Relaxed structures: Y2Si2O7

The amount of Zr in Y2Si2O7 was varied, by putting it in place of one Y atom in cells of 44 and 22 atoms. In each cell the atoms and the lattice relaxed.

Y2Si2O7 (P21/c), relaxed in PBEsol (VASP):
{"group": "P2_1/c", "cell": {"a": 4.71, "b": 10.814, "c": 5.569, "beta": 95.99}, "sites": [["O", "2d", 0.5, 0, 0.5], ["O", "4e", 0.1231, 0.684, 0.959], ["O", "4e", 0.2038, 0.5513, 0.3676], ["O", "4e", 0.3796, 0.2031, 0.2456], ["Si", "4e", 0.3601, 0.6129, 0.1449], ["Y", "4e", 0.111, 0.1505, 0.9061]]}

Zr substituting for Y in Y2Si2O7 (P21/c), 12.5% Zr, spin-polarized, relaxed in PBEsol (VASP):
44
Lattice="-4.1016 -0.0053 -5.5473 5.2575 -0.0026 -5.5438 -0.0032 -10.786 -0.0082" pbc="T T T"
O 1.849 -4.865 -9.089
Y 1.427 -7.031 -8.858
O 1.478 -1.994 -8.562
O 0.278 -8.832 -8.081
Y 0.288 -3.784 -7.809
O -0.186 -5.957 -7.602
Si -2.228 -1.231 -7.509
Si 2.498 -1.239 -7.537
O -2.182 -7.596 -6.967
O 2.531 -7.558 -6.992
O 3.677 -2.225 -6.952
O -1.051 -2.189 -6.919
Si -1.023 -6.625 -6.351
Si 3.658 -6.581 -6.326
O -3.077 -0.571 -6.264
O 1.663 -0.579 -6.281
Y -3.533 -9.173 -6.09
Y 1.197 -9.171 -6.072
O -3.526 -3.434 -5.786
O 1.184 -3.411 -5.805
O -1.752 -5.412 -5.53
O 2.856 -5.475 -5.421
O -0.004 -7.391 -5.331
O 4.669 -7.389 -5.336
Y 0.002 -1.64 -5.027
Y 4.668 -1.636 -5.025
O -0.424 -10.232 -4.836
O 4.216 -10.24 -4.811
Si -2.508 -4.19 -4.743
Si 2.138 -4.177 -4.732
O -2.471 -8.611 -4.208
O 2.23 -8.568 -4.183
O -1.339 -3.218 -4.132
O 3.296 -3.199 -4.13
Si -1.294 -9.568 -3.606
Si 3.364 -9.573 -3.57
O 1.206 -4.791 -3.518
Y 0.874 -6.992 -3.304
O 0.841 -1.975 -2.985
O 2.581 -10.781 -2.788
O -2.004 -0.018 -2.787
O -0.309 -8.772 -2.573
Zr -0.269 -3.739 -2.252
O -0.708 -5.826 -1.957

Zr substituting for Y in Y2Si2O7 (P21/c), 25% Zr, spin-polarized, relaxed in PBEsol (VASP):
22
Lattice="-4.6887 -0.0102 -0.0146 0.564 -0.0023 -5.5209 -0.0235 -10.7318 -0.007" pbc="T T T"
O -1.857 -5.49 -5.364
O -0.017 -7.359 -5.313
Y -0.027 -1.661 -5.003
O -0.466 -10.194 -4.808
Si -2.586 -4.174 -4.731
O -2.48 -8.546 -4.183
O -1.435 -3.173 -4.151
Si -1.318 -9.516 -3.574
O -3.517 -4.761 -3.498
Y -3.845 -6.966 -3.301
O -3.818 -1.953 -3.014
O -2.059 -10.728 -2.752
O -0.311 -8.744 -2.544
Zr -0.305 -3.7 -2.315
O -0.767 -5.81 -1.977
Si -2.78 -1.236 -1.982
O -2.746 -7.54 -1.446
O -1.597 -2.237 -1.442
Si -1.614 -6.567 -0.779
O -3.605 -0.605 -0.712
Y -4.085 -9.141 -0.543
O -4.126 -3.454 -0.3

Zr substituting for Y in Y2Si2O7 (P21/c), 25% Zr, spin-polarized, relaxed in r2SCAN (VASP):
22
Lattice="-4.65 -0.0034 0.0007 0.5776 -0.0002 -5.57 -0.0075 -10.7905 -0.0012" pbc="T T T"
O 0.015 -7.374 -5.352
O -1.802 -5.482 -5.432
Y -0.022 -1.649 -5.062
O -0.439 -10.235 -4.833
Si -2.538 -4.194 -4.76
O -2.424 -8.597 -4.185
O -1.387 -3.207 -4.178
Si -1.282 -9.584 -3.588
O -3.474 -4.802 -3.556
Y -3.784 -7.005 -3.305
O -3.802 -1.954 -3.026
O -2.021 -0.013 -2.799
O -0.285 -8.821 -2.56
Zr -0.287 -3.744 -2.293
O -0.731 -5.853 -1.964
Si -2.761 -1.235 -2.01
O -2.698 -7.562 -1.422
O -1.587 -2.218 -1.449
Si -1.583 -6.583 -0.762
O -3.57 -0.593 -0.74
Y -4.033 -9.176 -0.523
O -4.089 -3.458 -0.261
